Tetragonal NbTaCo2 from first principles

NbTaCo2 was modelled from TiTaCo2 (P4/mmm; itself made from TiRu by substitution) by replacing Ti by Nb.

Structure relaxed by PBE in the program VASP. Also run on that structure: r2SCAN+rVV10 (VASP). Relaxed separately: the machine-learned potential SevenNet-0.

Computing times, on virtual CPUs of a shared server
Method | k-points | One run
PBE (VASP) | 13×13×6 | 2.7 min on 1 CPU
r2SCAN+rVV10 (VASP) | 13×13×6 | 10 min on 2 CPUs
SevenNet-0 | n/a | under 1 s on 1 CPU
One run is the wall time to compute the 4-atom cell from scratch, at fixed geometry with those k-points, plus any analysis of its bands, orbitals and charges, which differs between methods.

The plasma energy is the unscreened one, from the bands' slopes on the Fermi surface, which was sampled on a fine grid of its own, and not on the k-mesh. It is not the plasmon's energy, which is shifted by transitions between bands. Among metals that have been measured, Drude fits to optical data mostly come within 10% of such values for simple and noble metals. They are up to about 40% lower for transition metals and their compounds, and lower still for strongly correlated ones. The mean over directions is a root mean square. Spin-orbit coupling can matter with Ta: in tests on metals with 5d elements, it lowered the plasma energy by 5% typically and 17% at most. Bulk NbTaCo2 was computed with parallel spins. At its relaxed geometry under PBE, the lower of two antiparallel starts ends within 15 meV per magnetic atom, so the true order is left open.

Tetragonal, P4/mmm (No. 123), with a = 3.077 Å, c = 6.169 Å
Nb 1a (0, 0, 0)
Co 2h (1/2, 1/2, 0.254)
Ta 1b (0, 0, 1/2)

At 0 K, SevenNet-0 finds it unstable, with imaginary vibration in a supercell of 16 atoms (down to 115i cm⁻¹).

Formation energy (eV/atom): PBE gives −0.091, SevenNet-0 gives −0.085
Spin moment per atom (μB): PBE gives 0.87, r2SCAN+rVV10 gives 0.92
Volume per atom (Å³): PBE gives 14.60, SevenNet-0 gives 14.75
Drude plasma energy (mean over directions), in eV: PBE gives 4.43

It has no band gap in PBE, and the states at the Fermi level are mainly Co d and Nb d.